Relaxed structures: Ga3Al2AsSb4

In Ga3Al2AsSb4, every Sb atom was replaced by P or Bi. Each began in the structure of Ga3Al2AsSb4, and the atoms and the lattice relaxed within its symmetry.

Ga3Al2AsSb4 (Imm2), relaxed in LDA (SIESTA):
{"group": "Imm2", "cell": {"a": 4.257, "b": 4.261, "c": 30.02}, "sites": [["Al", "2b", 0, 0.5, 0.5942], ["Al", "2b", 0, 0.5, 0.8001], ["As", "2a", 0, 0, 0.0501], ["Ga", "2b", 0, 0.5, 0.0053], ["Ga", "2b", 0, 0.5, 0.1969], ["Ga", "2b", 0, 0.5, 0.4032], ["Sb", "2a", 0, 0, 0.2482], ["Sb", "2a", 0, 0, 0.4542], ["Sb", "2a", 0, 0, 0.6459], ["Sb", "2a", 0, 0, 0.8519]]}

Ga3Al2AsP4 (Imm2), relaxed in r2SCAN (our DFT code):
{"group": "Imm2", "cell": {"a": 3.893, "b": 3.893, "c": 27.505}, "sites": [["Al", "2b", 0, 0.5, 0.1999], ["Al", "2b", 0, 0.5, 0.3974], ["As", "2a", 0, 0, 0.4502], ["Ga", "2b", 0, 0.5, 0.003], ["Ga", "2b", 0, 0.5, 0.6012], ["Ga", "2b", 0, 0.5, 0.7985], ["P", "2a", 0, 0, 0.0521], ["P", "2a", 0, 0, 0.2492], ["P", "2a", 0, 0, 0.6506], ["P", "2a", 0, 0, 0.848]]}

Ga3Al2AsP4 (Imm2), relaxed in PBEsol (our DFT code):
{"group": "Imm2", "cell": {"a": 3.886, "b": 3.886, "c": 27.453}, "sites": [["Al", "2a", 0, 0, 0.6027], ["Al", "2a", 0, 0, 0.8001], ["As", "2b", 0, 0.5, 0.0497], ["Ga", "2a", 0, 0, 0.2015], ["Ga", "2a", 0, 0, 0.3987], ["Ga", "2a", 0, 0, 0.9969], ["P", "2b", 0, 0.5, 0.2508], ["P", "2b", 0, 0.5, 0.4478], ["P", "2b", 0, 0.5, 0.6521], ["P", "2b", 0, 0.5, 0.8495]]}

Ga3Al2AsP4 (Imm2), relaxed in HSE06 (our DFT code):
{"group": "Imm2", "cell": {"a": 3.898, "b": 3.899, "c": 27.543}, "sites": [["Al", "2b", 0, 0.5, 0.1999], ["Al", "2b", 0, 0.5, 0.3972], ["As", "2a", 0, 0, 0.45], ["Ga", "2b", 0, 0.5, 0.0029], ["Ga", "2b", 0, 0.5, 0.6014], ["Ga", "2b", 0, 0.5, 0.7985], ["P", "2a", 0, 0, 0.0521], ["P", "2a", 0, 0, 0.2491], ["P", "2a", 0, 0, 0.6508], ["P", "2a", 0, 0, 0.848]]}

Ga3Al2AsP4 (Imm2), relaxed in LDA (SIESTA):
{"group": "Imm2", "cell": {"a": 3.875, "b": 3.875, "c": 27.372}, "sites": [["Al", "2a", 0, 0, 0.6028], ["Al", "2a", 0, 0, 0.8001], ["As", "2b", 0, 0.5, 0.0498], ["Ga", "2a", 0, 0, 0.2016], ["Ga", "2a", 0, 0, 0.3987], ["Ga", "2a", 0, 0, 0.9968], ["P", "2b", 0, 0.5, 0.2509], ["P", "2b", 0, 0.5, 0.4478], ["P", "2b", 0, 0.5, 0.6521], ["P", "2b", 0, 0.5, 0.8493]]}

Ga3Al2AsBi4 (Imm2), relaxed in PBEsol (our DFT code):
{"group": "Imm2", "cell": {"a": 4.379, "b": 4.395, "c": 31.016}, "sites": [["Al", "2b", 0, 0.5, 0.5918], ["Al", "2b", 0, 0.5, 0.8], ["As", "2a", 0, 0, 0.0503], ["Bi", "2a", 0, 0, 0.2475], ["Bi", "2a", 0, 0, 0.456], ["Bi", "2a", 0, 0, 0.6438], ["Bi", "2a", 0, 0, 0.8524], ["Ga", "2b", 0, 0.5, 0.008], ["Ga", "2b", 0, 0.5, 0.1956], ["Ga", "2b", 0, 0.5, 0.4046]]}

Ga3Al2AsBi4 (Imm2), relaxed in HSE06 (our DFT code):
{"group": "Imm2", "cell": {"a": 4.393, "b": 4.401, "c": 31.082}, "sites": [["Al", "2b", 0, 0.5, 0.5923], ["Al", "2b", 0, 0.5, 0.7999], ["As", "2a", 0, 0, 0.0505], ["Bi", "2a", 0, 0, 0.2478], ["Bi", "2a", 0, 0, 0.4558], ["Bi", "2a", 0, 0, 0.6441], ["Bi", "2a", 0, 0, 0.8521], ["Ga", "2b", 0, 0.5, 0.0076], ["Ga", "2b", 0, 0.5, 0.1958], ["Ga", "2b", 0, 0.5, 0.4041]]}

Ga3Al2AsBi4 (Imm2), relaxed in LDA (SIESTA):
{"group": "Imm2", "cell": {"a": 4.366, "b": 4.379, "c": 30.891}, "sites": [["Al", "2b", 0, 0.5, 0.592], ["Al", "2b", 0, 0.5, 0.8], ["As", "2a", 0, 0, 0.0503], ["Bi", "2a", 0, 0, 0.2475], ["Bi", "2a", 0, 0, 0.4559], ["Bi", "2a", 0, 0, 0.6439], ["Bi", "2a", 0, 0, 0.8523], ["Ga", "2b", 0, 0.5, 0.0078], ["Ga", "2b", 0, 0.5, 0.1956], ["Ga", "2b", 0, 0.5, 0.4045]]}

Ga3Al2AsBi4 (Imm2), held on the lattice of Ga3Al2AsSb4, relaxed in r2SCAN (our DFT code):
{"group": "Imm2", "cell": {"a": 4.287, "b": 4.292, "c": 30.185}, "sites": [["Al", "2a", 0, 0, 0.5917], ["Al", "2a", 0, 0, 0.8], ["As", "2b", 0, 0.5, 0.0504], ["Bi", "2b", 0, 0.5, 0.2476], ["Bi", "2b", 0, 0.5, 0.4561], ["Bi", "2b", 0, 0.5, 0.6438], ["Bi", "2b", 0, 0.5, 0.8523], ["Ga", "2a", 0, 0, 0.008], ["Ga", "2a", 0, 0, 0.1956], ["Ga", "2a", 0, 0, 0.4045]]}

Ga3Al2AsBi4 (Imm2), held on the lattice of Ga3Al2AsSb4, relaxed in PBEsol (our DFT code):
{"group": "Imm2", "cell": {"a": 4.277, "b": 4.281, "c": 30.058}, "sites": [["Al", "2b", 0, 0.5, 0.5915], ["Al", "2b", 0, 0.5, 0.8], ["As", "2a", 0, 0, 0.0503], ["Bi", "2a", 0, 0, 0.2475], ["Bi", "2a", 0, 0, 0.4563], ["Bi", "2a", 0, 0, 0.6437], ["Bi", "2a", 0, 0, 0.8525], ["Ga", "2b", 0, 0.5, 0.0082], ["Ga", "2b", 0, 0.5, 0.1954], ["Ga", "2b", 0, 0.5, 0.4046]]}

Ga3Al2AsBi4 (Imm2), held on the lattice of Ga3Al2AsSb4, relaxed in HSE06 (our DFT code):
{"group": "Imm2", "cell": {"a": 4.288, "b": 4.292, "c": 30.21}, "sites": [["Al", "2a", 0, 0, 0.592], ["Al", "2a", 0, 0, 0.7999], ["As", "2b", 0, 0.5, 0.0505], ["Bi", "2b", 0, 0.5, 0.2477], ["Bi", "2b", 0, 0.5, 0.4559], ["Bi", "2b", 0, 0.5, 0.6439], ["Bi", "2b", 0, 0.5, 0.8521], ["Ga", "2a", 0, 0, 0.0079], ["Ga", "2a", 0, 0, 0.1957], ["Ga", "2a", 0, 0, 0.4042]]}

Ga3Al2AsBi4 (Imm2), held on the lattice of Ga3Al2AsSb4, relaxed in LDA (SIESTA):
{"group": "Imm2", "cell": {"a": 4.261, "b": 4.266, "c": 29.958}, "sites": [["Al", "2a", 0, 0, 0.5916], ["Al", "2a", 0, 0, 0.8], ["As", "2b", 0, 0.5, 0.0504], ["Bi", "2b", 0, 0.5, 0.2475], ["Bi", "2b", 0, 0.5, 0.4562], ["Bi", "2b", 0, 0.5, 0.6437], ["Bi", "2b", 0, 0.5, 0.8524], ["Ga", "2a", 0, 0, 0.0082], ["Ga", "2a", 0, 0, 0.1955], ["Ga", "2a", 0, 0, 0.4045]]}
